Computed properties of LaIrGeN (P4/nmm)

The starting structure is a calculated one from the Alexandria database (agm005209041).

Our DFT code relaxed the cell in r2SCAN, with our DFT code's soft PAW datasets, plane waves to 500 eV, Gaussian smearing of 0.1 eV. That geometry also served for the hybrid HSE06 (our DFT code). A copy was also relaxed with PBEsol (our DFT code) and the machine-learned potential SevenNet-l3i5.

Computing times, on virtual CPUs of a shared AMD EPYC server
Method | k-points | One run
r2SCAN (our DFT code) | 10×10×5 | 53 s on 1 CPU
r2SCAN (VASP) | 10×10×5 | not given
PBEsol (our DFT code) | 10×10×5 | 34 s on 1 CPU
r2SCAN+SOC (our DFT code) | 10×10×5 | 2.2 min on 2 CPUs
HSE06 (our DFT code) | 10×10×5 | 62 s on 8 CPUs
SevenNet-l3i5 | n/a | under 1 s on 1 CPU
One run is the wall time to compute the 8-atom cell from scratch, at fixed geometry with those k-points, plus any analysis of its bands, orbitals and charges, which differs between methods.

HSE06 tends to make a metal's bands too wide and its moments too large, so a GGA is often nearer to measurement. The density of states is a broadened average over interpolated bands, and can be 20% or more from the value at the Fermi level itself.

{"space_group": "P4/nmm (No. 129, origin choice 1)", "abc_angstrom": [4.064, 4.064, 8.467], "angles": [90, 90, 90], "sites": [["N", "2c", 0, 0.5, 0.3788], ["Ge", "2c", 0, 0.5, 0.1563], ["La", "2c", 0.5, 0, 0.343], ["Ir", "2a", 0, 0, 0]]}

Property | Method and value
Formation energy (eV/atom) | r2SCAN gives −1.035, PBEsol gives −0.936, SevenNet-l3i5 gives −0.882
Volume per atom (Å³) | r2SCAN gives 17.48, PBEsol gives 17.14, SevenNet-l3i5 gives 17.74
Bulk modulus (GPa) | PBEsol gives 157
Density of states at E_F (states/eV per atom) | r2SCAN gives 0.29, HSE06 gives 0.21, PBEsol gives 0.36
Shear modulus (GPa) | PBEsol gives 72
Debye temperature from elasticity (K) | PBEsol gives 344
Highest phonon at Γ (cm⁻¹) | PBEsol gives 665, SevenNet-l3i5 gives 556

It has no band gap in r2SCAN. It has none in HSE06 either.

At 0 K, PBEsol finds no imaginary vibration at the zone centre, though SevenNet-l3i5 finds it unstable, with imaginary vibration at the zone centre (down to 25i cm⁻¹).